ScCoSiC (Pmc21)

This crystal was modelled from ScCoC2 (Amm2) by making a 3 + 3 superlattice of C and B (001) planes (on the ordered crystal's own axes), then rearranging the B and C atoms into a pattern of space group Pmc21, then replacing B by Si.

How was it computed?
We optimised the atoms and lattice with plane-wave r2SCAN, keeping the symmetry. For comparison we relaxed it with the hybrid HSE06.

Computing times, on virtual CPUs of a shared AMD EPYC server
Method | k-points | One run
r2SCAN | 10×7×2 | 3.6 min on 4 CPUs
r2SCAN+rVV10 | 10×7×2 | 2 min on 2 CPUs
HSE06 | 10×7×2 | 1.8 min on 16 CPUs
PBEsol+DMFT (w2dynamics) | 10×8×2 | not given
One run is the wall time to compute the 24-atom cell from scratch, at fixed geometry with those k-points, plus any analysis of its bands, orbitals and charges, which differs between methods. DMFT's k-points and times are for primitive cells, which can have fewer atoms, and one run covers its bands and all the iterations of its loop.

An atom moved by 0.9 Å as the cell relaxed, so its bonds may not be those that it was built with. A machine-learned potential finds that this structure, once disturbed, distorts and gains at least 160 meV per atom. The properties listed below are for a state with no moment on Co. The formation energy's elemental references include diamond-cubic C. HSE06 tends to make a metal's bands too wide and its moments too large, so a GGA is often nearer to measurement. The density of states is a broadened average over interpolated bands, and can be 20% or more from the value at the Fermi level itself. The k-mesh alone can make changes of about 3% in the density of states, so its trend here is hardly resolved.

Where are the atoms?
The crystal is orthorhombic, Pmc21 (No. 26), with a = 3.500 Å, b = 5.180 Å, c = 18.008 Å. Its sites are Si 2b (1/2, 0.010, 0.5896), 2b (1/2, 0.104, 0.9390), 2b (1/2, 0.492, 0.2763); C 2b (1/2, 0.150, 0.2546), 2b (1/2, 0.642, 0.1036), 2b (1/2, 0.543, 0.4400); Sc 2a (0, 0.300, 0.4949), 2a (0, 0.073, 0.8086), 2a (0, 0.354, 0.1630); Co 2b (1/2, 0.358, 0.0419), 2b (1/2, 0.260, 0.3769), 2b (1/2, 0.180, 0.7014).

What does the calculation predict?
Formation energy (eV/atom): r2SCAN gives −0.149, HSE06 gives −0.012
Volume per atom (Å³): r2SCAN gives 13.60, HSE06 gives 13.47
Density of states within 0.4 eV of E_F (states/eV per atom): r2SCAN gives 0.53, HSE06 gives 0.36

It has no band gap in r2SCAN. It has none in HSE06 either. Dynamical mean-field theory (PBEsol+DMFT in w2dynamics; U = 7.3 eV and J = 0.88 eV on Co d) describes the paramagnet at 600 K. Such results depend on U and J. The paramagnet is a Fermi liquid. It has a mass enhancement of 1.2 and no large unscreened d moment.

What is known of its stability?
At 0 K, the machine-learned potential MACE-MPA-0 finds it unstable against strain.